Relaxed structures: ZrSiO4

Films of ZrSiO4 with (100) faces were cut to different thicknesses. Each has the bulk's composition, and bare surfaces. Indices refer to the conventional cell of the ordered crystal (I-4m2). The in-plane lattice was held at the bulk's, and all atoms relaxed.

The (100) surface of ZrSiO4 (I-4m2), 9.3 Å film, relaxed in PBEsol (Quantum ESPRESSO):
30
Lattice="3.7181 0 0 0 9.8857 0 0 0 20.4358" pbc="T T F"
O 0 5.649 6.09
Zr 1.859 4.786 6.413
O 0 8.878 6.405
O 1.859 2.864 6.61
O 1.859 6.927 6.801
Si 0 7.303 6.869
Zr 0 0.011 8.189
O 1.859 0.77 8.296
O 0 2.227 8.378
Si 1.859 2.538 8.395
O 1.859 4.378 8.351
O 0 7.67 8.491
O 1.859 2.871 10.218
Zr 1.859 5.092 10.218
O 0 5.776 10.218
O 1.859 7.241 10.218
Si 0 7.538 10.218
O 0 9.295 10.218
O 0 7.67 11.945
Si 1.859 2.538 12.04
O 1.859 0.77 12.14
O 0 2.227 12.058
O 1.859 4.378 12.085
Zr 0 0.011 12.247
O 1.859 6.927 13.635
Si 0 7.303 13.567
O 1.859 2.864 13.826
Zr 1.859 4.786 14.023
O 0 8.878 14.031
O 0 5.649 14.345
